Relaxed structures: Ni7GaAs2

In Ni7GaAs2, one As atom in 10 was replaced by Al, Si or P. All runs used one cell of 50 atoms, in which the atoms and the lattice relaxed.

Ni7GaAs2 (I4/mmm), relaxed in r2SCAN:
{"group": "I4/mmm", "cell": {"a": 3.639, "c": 18.603}, "sites": [["As", "4e", 0, 0, 0.1697], ["Ga", "2b", 0, 0, 0.5], ["Ni", "2a", 0, 0, 0], ["Ni", "4d", 0, 0.5, 0.25], ["Ni", "8g", 0, 0.5, 0.092]]}

Ni7GaAs2 (I4/mmm), relaxed in HSE06:
{"group": "I4/mmm", "cell": {"a": 3.636, "c": 18.534}, "sites": [["As", "4e", 0, 0, 0.1692], ["Ga", "2b", 0, 0, 0.5], ["Ni", "2a", 0, 0, 0], ["Ni", "4d", 0, 0.5, 0.25], ["Ni", "8g", 0, 0.5, 0.0934]]}

Ni7GaAs2 (I4/mmm), relaxed in HSEsol:
{"group": "I4/mmm", "cell": {"a": 3.596, "c": 18.369}, "sites": [["As", "4e", 0, 0, 0.1692], ["Ga", "2b", 0, 0, 0.5], ["Ni", "2a", 0, 0, 0], ["Ni", "4d", 0, 0.5, 0.25], ["Ni", "8g", 0, 0.5, 0.0932]]}

Al substituting for As in Ni7GaAs2 (I4/mmm), 1 in 10, relaxed in r2SCAN:
{"group": "I4", "cell": {"a": 8.148, "c": 18.544}, "sites": [["Al", "2a", 0, 0, 0.0286], ["As", "2a", 0, 0, 0.37], ["As", "8c", 0.1013, 0.6984, 0.8697], ["As", "8c", 0.105, 0.6981, 0.5308], ["Ga", "2a", 0, 0, 0.7002], ["Ga", "8c", 0.1003, 0.6993, 0.1998], ["Ni", "2a", 0, 0, 0.1984], ["Ni", "4b", 0, 0.5, 0.1083], ["Ni", "4b", 0, 0.5, 0.2919], ["Ni", "4b", 0, 0.5, 0.4505], ["Ni", "8c", 0.0971, 0.2007, 0.4512], ["Ni", "8c", 0.0983, 0.2001, 0.6074], ["Ni", "8c", 0.0988, 0.7019, 0.7004], ["Ni", "8c", 0.0998, 0.1993, 0.2915], ["Ni", "8c", 0.1002, 0.2005, 0.7928], ["Ni", "8c", 0.1007, 0.2001, 0.1093], ["Ni", "8c", 0.1013, 0.202, 0.9475]]}

Al substituting for As in Ni7GaAs2 (I4/mmm), 1 in 10, relaxed in PBEsol:
{"group": "I4", "cell": {"a": 8.102, "c": 18.566}, "sites": [["Al", "2a", 0, 0, 0.0281], ["As", "2a", 0, 0, 0.3704], ["As", "8c", 0.1018, 0.697, 0.8698], ["As", "8c", 0.1064, 0.6973, 0.5306], ["Ga", "2a", 0, 0, 0.7001], ["Ga", "8c", 0.1007, 0.6987, 0.1999], ["Ni", "2a", 0, 0, 0.1989], ["Ni", "4b", 0, 0.5, 0.1081], ["Ni", "4b", 0, 0.5, 0.2918], ["Ni", "4b", 0, 0.5, 0.4508], ["Ni", "8c", 0.0967, 0.2008, 0.4517], ["Ni", "8c", 0.0979, 0.2002, 0.6067], ["Ni", "8c", 0.0987, 0.7027, 0.7004], ["Ni", "8c", 0.0996, 0.1992, 0.2916], ["Ni", "8c", 0.1002, 0.2004, 0.7934], ["Ni", "8c", 0.1005, 0.1997, 0.1097], ["Ni", "8c", 0.1014, 0.2022, 0.9465]]}

Al substituting for As in Ni7GaAs2 (I4/mmm), 1 in 10, relaxed in HSE06:
{"group": "I4", "cell": {"a": 8.144, "c": 18.474}, "sites": [["Al", "2a", 0, 0, 0.0272], ["As", "2a", 0, 0, 0.3697], ["As", "8c", 0.1016, 0.699, 0.8694], ["As", "8c", 0.1046, 0.6987, 0.5315], ["Ga", "2a", 0, 0, 0.7002], ["Ga", "8c", 0.0997, 0.6997, 0.1996], ["Ni", "2a", 0, 0, 0.1993], ["Ni", "4b", 0, 0.5, 0.1068], ["Ni", "4b", 0, 0.5, 0.2939], ["Ni", "4b", 0, 0.5, 0.4504], ["Ni", "8c", 0.0968, 0.2008, 0.4514], ["Ni", "8c", 0.0982, 0.2001, 0.6063], ["Ni", "8c", 0.0993, 0.7012, 0.7004], ["Ni", "8c", 0.1, 0.2007, 0.794], ["Ni", "8c", 0.1002, 0.1993, 0.2931], ["Ni", "8c", 0.1005, 0.1996, 0.1075], ["Ni", "8c", 0.1022, 0.2042, 0.9471]]}

Al substituting for As in Ni7GaAs2 (I4/mmm), 1 in 10, relaxed in HSEsol:
{"group": "I4", "cell": {"a": 8.056, "c": 18.314}, "sites": [["Al", "2a", 0, 0, 0.0272], ["As", "2a", 0, 0, 0.3698], ["As", "8c", 0.1017, 0.6986, 0.8694], ["As", "8c", 0.105, 0.6985, 0.5315], ["Ga", "2a", 0, 0, 0.7002], ["Ga", "8c", 0.0998, 0.6995, 0.1996], ["Ni", "2a", 0, 0, 0.1994], ["Ni", "4b", 0, 0.5, 0.107], ["Ni", "4b", 0, 0.5, 0.2935], ["Ni", "4b", 0, 0.5, 0.4505], ["Ni", "8c", 0.0967, 0.2008, 0.4515], ["Ni", "8c", 0.0981, 0.2002, 0.6065], ["Ni", "8c", 0.0993, 0.7014, 0.7004], ["Ni", "8c", 0.1, 0.2007, 0.7939], ["Ni", "8c", 0.1001, 0.1992, 0.2928], ["Ni", "8c", 0.1005, 0.1995, 0.1079], ["Ni", "8c", 0.1022, 0.2042, 0.9469]]}

Si substituting for As in Ni7GaAs2 (I4/mmm), 1 in 10, relaxed in r2SCAN:
{"group": "I4", "cell": {"a": 8.147, "c": 18.463}, "sites": [["As", "2a", 0, 0, 0.3697], ["As", "8c", 0.0994, 0.7027, 0.8703], ["As", "8c", 0.0995, 0.7, 0.5304], ["Ga", "2a", 0, 0, 0.6998], ["Ga", "8c", 0.099, 0.7016, 0.1993], ["Ni", "2a", 0, 0, 0.1985], ["Ni", "4b", 0, 0.5, 0.1079], ["Ni", "4b", 0, 0.5, 0.2929], ["Ni", "4b", 0, 0.5, 0.4494], ["Ni", "8c", 0.0985, 0.1972, 0.9529], ["Ni", "8c", 0.0992, 0.1981, 0.1053], ["Ni", "8c", 0.1001, 0.2002, 0.6081], ["Ni", "8c", 0.1001, 0.2005, 0.7915], ["Ni", "8c", 0.1003, 0.2004, 0.4499], ["Ni", "8c", 0.1005, 0.2001, 0.2924], ["Ni", "8c", 0.1005, 0.6989, 0.6999], ["Si", "2a", 0, 0, 0.0307]]}

Si substituting for As in Ni7GaAs2 (I4/mmm), 1 in 10, relaxed in PBEsol:
{"group": "I4", "cell": {"a": 8.108, "c": 18.447}, "sites": [["As", "2a", 0, 0, 0.3699], ["As", "8c", 0.0993, 0.7029, 0.8705], ["As", "8c", 0.0995, 0.7001, 0.5302], ["Ga", "2a", 0, 0, 0.6997], ["Ga", "8c", 0.099, 0.7014, 0.1994], ["Ni", "2a", 0, 0, 0.1987], ["Ni", "4b", 0, 0.5, 0.1075], ["Ni", "4b", 0, 0.5, 0.2934], ["Ni", "4b", 0, 0.5, 0.4494], ["Ni", "8c", 0.0987, 0.1975, 0.9527], ["Ni", "8c", 0.0993, 0.1983, 0.1053], ["Ni", "8c", 0.1001, 0.2005, 0.7917], ["Ni", "8c", 0.1001, 0.2002, 0.6078], ["Ni", "8c", 0.1004, 0.2004, 0.4499], ["Ni", "8c", 0.1004, 0.6988, 0.6999], ["Ni", "8c", 0.1005, 0.2002, 0.2928], ["Si", "2a", 0, 0, 0.0305]]}

Si substituting for As in Ni7GaAs2 (I4/mmm), 1 in 10, relaxed in HSE06:
{"group": "I4", "cell": {"a": 8.135, "c": 18.426}, "sites": [["As", "2a", 0, 0, 0.3692], ["As", "8c", 0.0998, 0.7025, 0.8699], ["As", "8c", 0.0998, 0.6999, 0.5311], ["Ga", "2a", 0, 0, 0.6998], ["Ga", "8c", 0.0989, 0.7017, 0.1993], ["Ni", "2a", 0, 0, 0.1991], ["Ni", "4b", 0, 0.5, 0.1066], ["Ni", "4b", 0, 0.5, 0.2944], ["Ni", "4b", 0, 0.5, 0.4496], ["Ni", "8c", 0.099, 0.1981, 0.9524], ["Ni", "8c", 0.099, 0.1978, 0.1039], ["Ni", "8c", 0.0999, 0.2003, 0.4501], ["Ni", "8c", 0.1, 0.2006, 0.793], ["Ni", "8c", 0.1001, 0.2001, 0.6067], ["Ni", "8c", 0.1005, 0.6989, 0.7], ["Ni", "8c", 0.1006, 0.2002, 0.2938], ["Si", "2a", 0, 0, 0.0301]]}

Si substituting for As in Ni7GaAs2 (I4/mmm), 1 in 10, relaxed in HSEsol:
{"group": "I4", "cell": {"a": 8.047, "c": 18.264}, "sites": [["As", "2a", 0, 0, 0.3692], ["As", "8c", 0.0996, 0.7027, 0.8699], ["As", "8c", 0.0996, 0.7001, 0.531], ["Ga", "2a", 0, 0, 0.6998], ["Ga", "8c", 0.0989, 0.7017, 0.1993], ["Ni", "2a", 0, 0, 0.1991], ["Ni", "4b", 0, 0.5, 0.1068], ["Ni", "4b", 0, 0.5, 0.2943], ["Ni", "4b", 0, 0.5, 0.4495], ["Ni", "8c", 0.0991, 0.1982, 0.9524], ["Ni", "8c", 0.0991, 0.1981, 0.1043], ["Ni", "8c", 0.1, 0.2005, 0.7927], ["Ni", "8c", 0.1, 0.2003, 0.45], ["Ni", "8c", 0.1002, 0.2001, 0.607], ["Ni", "8c", 0.1004, 0.6988, 0.7], ["Ni", "8c", 0.1006, 0.2003, 0.2936], ["Si", "2a", 0, 0, 0.0303]]}

P substituting for As in Ni7GaAs2 (I4/mmm), 1 in 10, relaxed in r2SCAN:
{"group": "I4", "cell": {"a": 8.131, "c": 18.489}, "sites": [["As", "2a", 0, 0, 0.3698], ["As", "8c", 0.097, 0.7011, 0.5302], ["As", "8c", 0.098, 0.7052, 0.8705], ["Ga", "2a", 0, 0, 0.6992], ["Ga", "8c", 0.0984, 0.7025, 0.1994], ["Ni", "2a", 0, 0, 0.1997], ["Ni", "4b", 0, 0.5, 0.1075], ["Ni", "4b", 0, 0.5, 0.2934], ["Ni", "4b", 0, 0.5, 0.4489], ["Ni", "8c", 0.0971, 0.1949, 0.9557], ["Ni", "8c", 0.0979, 0.1963, 0.1037], ["Ni", "8c", 0.0998, 0.2003, 0.7903], ["Ni", "8c", 0.101, 0.2007, 0.2932], ["Ni", "8c", 0.1012, 0.2005, 0.6084], ["Ni", "8c", 0.1018, 0.6969, 0.6994], ["Ni", "8c", 0.1023, 0.2004, 0.4491], ["P", "2a", 0, 0, 0.0318]]}

P substituting for As in Ni7GaAs2 (I4/mmm), 1 in 10, relaxed in PBEsol:
{"group": "I4", "cell": {"a": 8.086, "c": 18.501}, "sites": [["As", "2a", 0, 0, 0.3698], ["As", "8c", 0.096, 0.7016, 0.5299], ["As", "8c", 0.0974, 0.7069, 0.8708], ["Ga", "2a", 0, 0, 0.699], ["Ga", "8c", 0.0982, 0.7027, 0.1994], ["Ni", "2a", 0, 0, 0.1997], ["Ni", "4b", 0, 0.5, 0.107], ["Ni", "4b", 0, 0.5, 0.2942], ["Ni", "4b", 0, 0.5, 0.4486], ["Ni", "8c", 0.0971, 0.1952, 0.9563], ["Ni", "8c", 0.098, 0.1969, 0.1034], ["Ni", "8c", 0.0998, 0.2002, 0.7901], ["Ni", "8c", 0.1013, 0.2009, 0.2936], ["Ni", "8c", 0.1015, 0.2005, 0.6084], ["Ni", "8c", 0.1017, 0.6962, 0.6994], ["Ni", "8c", 0.1028, 0.2004, 0.4487], ["P", "2a", 0, 0, 0.032]]}

P substituting for As in Ni7GaAs2 (I4/mmm), 1 in 10, relaxed in HSE06:
{"group": "I4", "cell": {"a": 8.116, "c": 18.466}, "sites": [["As", "2a", 0, 0, 0.3693], ["As", "8c", 0.0974, 0.7008, 0.5307], ["As", "8c", 0.0984, 0.7042, 0.87], ["Ga", "2a", 0, 0, 0.6994], ["Ga", "8c", 0.0987, 0.7023, 0.1994], ["Ni", "2a", 0, 0, 0.1996], ["Ni", "4b", 0, 0.5, 0.1064], ["Ni", "4b", 0, 0.5, 0.2945], ["Ni", "4b", 0, 0.5, 0.4493], ["Ni", "8c", 0.0973, 0.1952, 0.955], ["Ni", "8c", 0.0978, 0.1962, 0.1025], ["Ni", "8c", 0.0999, 0.2002, 0.7921], ["Ni", "8c", 0.1008, 0.2006, 0.2943], ["Ni", "8c", 0.1012, 0.2003, 0.607], ["Ni", "8c", 0.1016, 0.6974, 0.6994], ["Ni", "8c", 0.102, 0.2003, 0.4494], ["P", "2a", 0, 0, 0.0319]]}

P substituting for As in Ni7GaAs2 (I4/mmm), 1 in 10, relaxed in HSEsol:
{"group": "I4", "cell": {"a": 8.032, "c": 18.285}, "sites": [["As", "2a", 0, 0, 0.3694], ["As", "8c", 0.0972, 0.7007, 0.5307], ["As", "8c", 0.0984, 0.7044, 0.87], ["Ga", "2a", 0, 0, 0.6993], ["Ga", "8c", 0.0987, 0.7024, 0.1994], ["Ni", "2a", 0, 0, 0.1996], ["Ni", "4b", 0, 0.5, 0.1066], ["Ni", "4b", 0, 0.5, 0.2943], ["Ni", "4b", 0, 0.5, 0.4492], ["Ni", "8c", 0.0973, 0.1954, 0.955], ["Ni", "8c", 0.0978, 0.1963, 0.1027], ["Ni", "8c", 0.0998, 0.2002, 0.7918], ["Ni", "8c", 0.1008, 0.2005, 0.2941], ["Ni", "8c", 0.1013, 0.2003, 0.6072], ["Ni", "8c", 0.1016, 0.6973, 0.6994], ["Ni", "8c", 0.1021, 0.2003, 0.4495], ["P", "2a", 0, 0, 0.0319]]}
